Magnetic moments of Ca2Mg2Fe9O17 (P1)

The starting structure is that of Ca4Fe9O17 (C2), with the Ca on one of its sites replaced by Mg.

Method
VASP relaxed the atoms and the lattice in PBE+U, with PBE PAW potentials (O, Mg, Ca_pv, Fe_pv), a 520 eV cutoff, Gaussian smearing of 0.05 eV, U = 5.3 eV on Fe d and 5×5×2 k-points along the computed cell's own vectors. r2SCAN was run once at that geometry, with no U, from the same starting spins. The spins are collinear and spin–orbit coupling is left out, so no moment has an orbital part. An atom's moment is the part within a sphere round it, so the atoms' moments needn't add up to the cell's. In a test, such moments on V to Ni lay typically 0.2 to 0.4 μB from measured ordered moments. In a test, a search of spin orders like the one below ended with antiparallel spins for three in four known antiferromagnets, and with parallel ones for seven in eight ferromagnets.

Computing times, on virtual CPUs of a shared Intel Xeon server
Method | k-points | Work | Runs | Total CPU time
PBE+U (VASP) | 5×5×2 | 1 cell of 30 atoms, relaxed | 14 | 61 h
r2SCAN (VASP) | 5×5×2 | 1 cell of 30 atoms, fixed geometry | 1 | 5.3 h
A total includes any relaxation, mostly from another method's geometry, and further runs for band edges, spin states, other properties or references, whose cells and meshes can differ.

The relaxed crystal lies within 0.1 Å of the higher symmetry C2. In a test of crystals so near a higher symmetry, about one in twenty had stopped over 1 meV per atom short of its minimum. The PBE+U formation energy is against the pure elements, each relaxed by the same method but with no U on Fe. It includes the fitted corrections of Wang et al. (2021) that the Materials Project uses: −0.687 eV for each O and −2.256 eV for each Fe. In a test on known compounds, such values lay typically 0.05 eV per atom from measured enthalpies, and over 0.18 in one case of ten. It doesn't show whether the crystal is stable against other compounds.

Results
Property | Method and value
Net spin moment of the 30-atom cell | PBE+U gives 14.00 μB, r2SCAN gives 14.00 μB
Formation energy | PBE+U gives −2.079 eV/atom
Volume | PBE+U gives 11.60 Å³ per atom

In PBE+U the state given has antiparallel spins that don't cancel, and a gap at the computed k-points. Its spins started with sizes of 5 μB on Fe. The crystal was first relaxed from a start with parallel spins, and two other patterns of signs were then tried at that geometry. The lower lay 32 meV per atom of Fe below the first state, so it was relaxed in its turn and is the one given. The first had parallel spins, with a net moment of 44.00 μB for this cell. An order that wasn't tried may lie lower. The relaxation kept the symmetry of the atoms and their starting spins. Any distortions of under 0.02 Å were then averaged out. The crystal started in the space group C2 and ended in P1. That change may belong to this one state at 0 K, and need not be seen in a sample.

Structure
The crystal is triclinic (P1). Its 30-atom cell in extended XYZ format, in Å:
30
Lattice="5.1916 -2.9806 0.0194 5.1919 2.9811 0.016 -1.6722 -0.0065 11.2341" pbc="T T T"
O 8.533 -0.055 0.165
O 0.173 -0.053 11.102
O 3.55 -2.24 9.222
O 5.151 -2.239 2.049
O 1.618 1.102 9.19
O 7.1 1.099 2.069
O 5.475 1.086 9.212
O 3.231 1.075 2.065
O 5.192 0.149 0.018
O 2.582 -1.514 6.742
O 6.135 -1.515 4.528
O 2.666 1.572 6.727
O 6.053 1.571 4.538
O 8.698 0.008 4.473
O 0.02 0.009 6.798
O 3.472 -0.037 4.583
O 5.252 -0.036 6.692
Mg 1.675 -0.006 2.896
Mg 7.029 -0.005 8.367
Ca 3.557 -0.013 8.515
Ca 5.151 -0.014 2.756
Fe 6.949 1.014 0.027
Fe 1.759 1.008 11.239
Fe 3.506 -2.047 11.252
Fe 0.079 -0.014 8.84
Fe 8.627 -0.016 2.437
Fe 6.959 0.025 5.503
Fe 1.76 0.025 5.765
Fe 4.36 1.493 5.636
Fe 4.359 -1.503 5.638

Spin moments in μB, in the same order of atoms:
PBE+U: −0.03 −0.04 −0.10 −0.10 −0.19 −0.04 −0.04 −0.19 0.02 0.27 0.27 0.27 0.27 0.17 0.17 0.29 0.29 0.00 0.00 0.00 0.00 4.20 −4.20 3.72 −4.22 −4.22 4.28 4.28 4.28 4.27
r2SCAN: 0.00 0.00 −0.05 −0.05 −0.25 −0.06 −0.07 −0.24 0.06 0.33 0.32 0.32 0.33 0.16 0.16 0.34 0.34 0.00 0.00 0.00 0.00 3.90 −3.96 3.84 −4.00 −4.00 4.07 4.07 4.07 4.06